Relaxed structures: AgPt3

Films of AgPt3 with (111) faces were cut to different thicknesses. Each has the bulk's composition, and bare surfaces. The in-plane lattice was held at the bulk's, and all atoms relaxed.

The (111) surface of AgPt3 (Pm-3m), 4.5 Å film, relaxed in PBEsol (Quantum ESPRESSO):
8
Lattice="5.57 0 0 -2.785 4.8237 0 0 0 15.274" pbc="T T F"
Ag 0 3.216 6.223
Pt 1.427 0.824 6.576
Pt 4.143 0.824 6.576
Pt 2.785 3.176 6.576
Pt 0 1.647 8.698
Pt -1.358 4 8.698
Pt 1.358 4 8.698
Ag 2.785 1.608 9.051

The (111) surface of AgPt3 (Pm-3m), 6.8 Å film, relaxed in PBEsol (Quantum ESPRESSO):
12
Lattice="5.57 0 0 -2.785 4.8237 0 0 0 17.5481" pbc="T T F"
Ag 0 3.216 6.29
Pt 1.39 0.803 6.553
Pt 4.18 0.803 6.553
Pt 2.785 3.219 6.553
Pt 0 1.608 8.774
Ag 2.785 1.608 8.774
Pt -1.392 4.02 8.774
Pt 1.392 4.02 8.774
Pt -1.39 2.413 10.995
Pt 1.39 2.413 10.995
Pt 0 4.821 10.995
Ag 0 0 11.258

The (111) surface of AgPt3 (Pm-3m), 9.1 Å film, relaxed in PBEsol (Quantum ESPRESSO):
16
Lattice="5.57 0 0 -2.785 4.8237 0 0 0 19.8221" pbc="T T F"
Ag 0 3.216 6.306
Pt 1.384 0.799 6.567
Pt 4.186 0.799 6.567
Pt 2.785 3.225 6.567
Pt 0 1.633 8.78
Ag 2.785 1.608 8.8
Pt -1.371 4.007 8.78
Pt 1.371 4.007 8.78
Ag 0 0 11.022
Pt -1.371 2.424 11.042
Pt 1.371 2.424 11.042
Pt 0 4.799 11.042
Pt 1.401 0.809 13.255
Pt 4.169 0.809 13.255
Pt 2.785 3.206 13.255
Ag 0 3.216 13.516
